Relaxed structures: Ti4TeS3

In Ti4TeS3, every S atom was replaced by O or Se. Each began in the structure of Ti4TeS3, and the atoms and the lattice relaxed within its symmetry.

Ti4TeS3 (P-6m2), relaxed in PBE+U (VASP):
{"group": "P-6m2", "cell": {"a": 3.391, "c": 13.644}, "sites": [["S", "1f", "2/3", "1/3", 0.5], ["S", "2h", "1/3", "2/3", 0.2634], ["Te", "1e", "2/3", "1/3", 0], ["Ti", "2g", 0, 0, 0.1479], ["Ti", "2g", 0, 0, 0.3817]]}

Ti4TeO3 (P-6m2), unstable to distortion according to a learned potential, relaxed in PBE+U (VASP):
{"group": "P-6m2", "cell": {"a": 3.034, "c": 12.907}, "sites": [["O", "1f", "2/3", "1/3", 0.5], ["O", "2h", "1/3", "2/3", 0.2866], ["Te", "1e", "2/3", "1/3", 0], ["Ti", "2g", 0, 0, 0.1731], ["Ti", "2g", 0, 0, 0.3912]]}

Ti4TeSe3 (P-6m2), unstable to distortion according to a learned potential, relaxed in PBE+U (VASP):
{"group": "P-6m2", "cell": {"a": 3.515, "c": 14.123}, "sites": [["Se", "1f", "2/3", "1/3", 0.5], ["Se", "2h", "1/3", "2/3", 0.2577], ["Te", "1e", "2/3", "1/3", 0], ["Ti", "2g", 0, 0, 0.1378], ["Ti", "2g", 0, 0, 0.3786]]}

Ti4TeSe3 (P-6m2), held on the lattice of Ti4TeS3, relaxed in PBE (GPAW):
{"group": "P-6m2", "cell": {"a": 3.358, "c": 13.414}, "sites": [["Se", "1f", "2/3", "1/3", 0.5], ["Se", "2h", "1/3", "2/3", 0.2577], ["Te", "1e", "2/3", "1/3", 0], ["Ti", "2g", 0, 0, 0.138], ["Ti", "2g", 0, 0, 0.3787]]}

Ti4TeSe3 (P-6m2), held on the lattice of Ti4TeS3, relaxed in PBE+U (VASP):
{"group": "P-6m2", "cell": {"a": 3.391, "c": 13.641}, "sites": [["Se", "1f", "2/3", "1/3", 0.5], ["Se", "2h", "1/3", "2/3", 0.2577], ["Te", "1e", "2/3", "1/3", 0], ["Ti", "2g", 0, 0, 0.1377], ["Ti", "2g", 0, 0, 0.3787]]}
